Relaxed structures: Hf3ZrO8

In Hf3ZrO8, every O atom was replaced by S or Se. Each began in the structure of Hf3ZrO8, and the atoms and the lattice relaxed within its symmetry.

Hf3ZrS8 (Immm), unstable to distortion according to a learned potential, relaxed in PBE (VASP):
{"group": "Immm", "cell": {"a": 7.409, "b": 8.617, "c": 8.622}, "sites": [["Hf", "2c", 0, 0, 0.5], ["Hf", "4e", 0.25, 0.5, 0.5], ["S", "4i", 0, 0, 0.1978], ["S", "4j", 0, 0.5, 0.3036], ["S", "8n", 0.248, 0.1987, 0.5], ["Zr", "2d", 0, 0.5, 0]]}
